Relaxed structures: Ni2Si

One point defect at a time was put into Ni2Si: Si vacancy; Ni-on-Si antisite; Si-on-Ni antisite (site 1 of 2). The perfect cell has 24 atoms. Its lattice was held, and the atoms relaxed.

A neutral Si vacancy in Ni2Si (Pnma), 24-atom cell, relaxed in PBEsol (VASP):
23
Lattice="-4.9049 3.7077 0 4.9049 3.7077 0 0 -3.7077 -7.0053" pbc="T T T"
Ni -1.633 -0.922 -6.569
Ni 3.272 -0.931 -6.569
Si 1.01 -0.931 -6.21
Si 1.01 2.784 -6.21
Ni 4.676 0.927 -5.565
Ni -0.237 0.927 -5.546
Ni -2.682 0.927 -4.952
Ni 2.229 0.927 -4.985
Si -1.448 -0.931 -4.244
Si -1.448 2.785 -4.244
Ni 0.863 -0.951 -3.916
Ni 0.863 2.805 -3.916
Ni -0.815 0.927 -3.069
Ni -0.66 4.635 -3.061
Si 1.453 0.927 -2.731
Ni -2.237 2.781 -2.036
Ni 2.668 2.781 -2.036
Ni 0.215 2.702 -1.454
Ni -4.69 2.86 -1.454
Si -1.146 0.927 -0.816
Si -0.97 4.635 -0.835
Ni 1.504 4.635 -0.504
Ni -3.231 4.635 -0.432

A neutral Ni-on-Si antisite in Ni2Si (Pnma), 24-atom cell, relaxed in PBEsol (VASP):
24
Lattice="-4.9049 3.7077 0 4.9049 3.7077 0 0 -3.7077 -7.0053" pbc="T T T"
Ni -1.618 -0.921 -6.557
Ni 3.287 -0.932 -6.557
Si 1 -0.95 -6.22
Si 1 2.803 -6.22
Ni 4.665 0.927 -5.58
Ni -0.234 0.927 -5.518
Ni -2.702 0.927 -5.032
Ni 2.234 0.927 -4.967
Si -1.512 -0.908 -4.241
Si -1.512 2.762 -4.241
Ni 0.797 -0.917 -3.957
Ni 0.797 2.77 -3.957
Ni -0.834 0.927 -3.067
Ni -0.758 4.635 -3.112
Si 1.43 0.927 -2.739
Ni 1.598 4.635 -2.724
Ni 2.72 2.684 -1.996
Ni -2.185 2.878 -1.996
Ni 0.245 2.72 -1.456
Ni -4.66 2.841 -1.456
Si -1.142 0.927 -0.827
Si -0.928 4.635 -0.819
Ni -3.217 4.635 -0.445
Ni 1.531 4.635 -0.38

A neutral Si-on-Ni antisite (site 1 of 2) in Ni2Si (Pnma), 24-atom cell, relaxed in PBEsol (VASP):
24
Lattice="-4.9049 3.7077 0 4.9049 3.7077 0 0 -3.7077 -7.0053" pbc="T T T"
Ni -1.639 -0.915 -6.543
Ni 3.266 -0.939 -6.543
Si 0.862 -0.847 -6.306
Si 0.862 2.701 -6.306
Ni -0.146 -2.781 -5.515
Ni -0.319 0.927 -5.409
Si -2.689 0.927 -5.213
Ni 2.274 0.927 -4.956
Si -1.361 -0.974 -4.217
Si -1.361 2.828 -4.217
Ni 1.005 -1.017 -3.991
Ni 1.005 2.871 -3.991
Ni -0.766 4.635 -3.055
Ni -0.886 0.927 -3.01
Si 1.406 0.927 -2.765
Si 1.481 4.635 -2.602
Ni 2.648 2.737 -2.022
Ni -2.257 2.824 -2.022
Ni -4.712 2.775 -1.527
Ni 0.193 2.786 -1.527
Si -1.001 0.927 -0.75
Si -1.027 4.635 -0.786
Ni -3.368 4.635 -0.413
Ni 1.628 4.635 -0.376
